Computed properties of KAgCl3 (C2/c)

This crystal was derived from KAgCl3 (R3c) by relaxing it anew from a structure of space group C2/c.

How was it computed?
r2SCAN: meta-GGA DFT (VASP), gave the structure
PBEsol: plane-wave DFT (VASP), relaxed for itself
PET-OMat-S: machine-learned potential, relaxed for itself
SCAN+rVV10: meta-GGA DFT (VASP), relaxed for itself

Computing times, on virtual CPUs of a shared Intel Xeon server
Method | k-points | One run
r2SCAN (VASP) | 6×6×6 | not given
PBEsol (VASP) | 6×6×6 | not given
rSCAN (Quantum ESPRESSO) | 6×6×6 | 3.1 min on 16 CPUs
SCAN+rVV10 (VASP) | 6×6×6 | not given
HSE06 (VASP) | 3×3×3 | not given
PET-OMat-S | n/a | under 1 s on 1 CPU
One run is the wall time to compute the 10-atom cell from scratch, at fixed geometry with those k-points, plus any analysis of its bands, orbitals and charges, which differs between methods.

Optical values are for the mean permittivity over polarisations, from direct transitions, broadened by 0.1 eV or more, and lack excitons, local fields and phonons. They have a k-mesh of their own (8×8×8), which can leave them a few per cent off. Free electrons have Gaussian fillings of 0.2 eV here, and an assumed damping of 0.1 eV. In tests on known metals, the reflectance of orange or red light was typically 5 points off, but up to 30 in coloured ones such as copper and gold. In tests on known crystals, the index and extinction at 193 nm were typically 0.1 off, and at times 0.6. SCAN+rVV10 is the meta-GGA SCAN with nonlocal correlation for dispersion forces.

Where are the atoms?
The crystal is monoclinic (C2/c). Its primitive cell in POSCAR format:
KAgCl3
1.0
0 -4.2641 0
-7.8253 2.1321 0.1329
-2.5976 2.1321 -8.2493
Cl K Ag
6 2 2
Direct
0.0338 0.25 0.75
0.9662 0.75 0.25
0.5328 0.3256 0.3806
0.4672 0.6744 0.6194
0.8267 0.1744 0.1194
0.1733 0.8256 0.8806
0.5 0.5 0
0 0 0.5
0 0 0
0 0.5 0.5

K has 8 Cl at 3.07 to 3.46 Å; Ag has 4 Cl at 2.37 to 2.47 Å.

What is known of its stability?
At 0 K, PBEsol finds no imaginary vibration at the zone centre. In r2SCAN another structure, of space group R-3c, lies 38 meV/atom lower.

What does the calculation predict?
Property | r2SCAN | PBEsol | PET-OMat-S | SCAN+rVV10
Formation energy (eV/atom) | −1.216 | −1.054 | −1.204 | −1.253
Volume per atom (Å³) | 27.67 | 27.72 | 31.06 | 26.10
Reflectance at 589 nm (%) | 9.4 | 10.1 | n/a | n/a
Refractive index at 589 nm | 1.37 | 1.42 | n/a | n/a
Extinction coefficient at 193 nm | 0.22 | 0.45 | n/a | n/a
Bulk modulus (GPa) | n/a | 14 | 11 | n/a

It has no band gap in r2SCAN.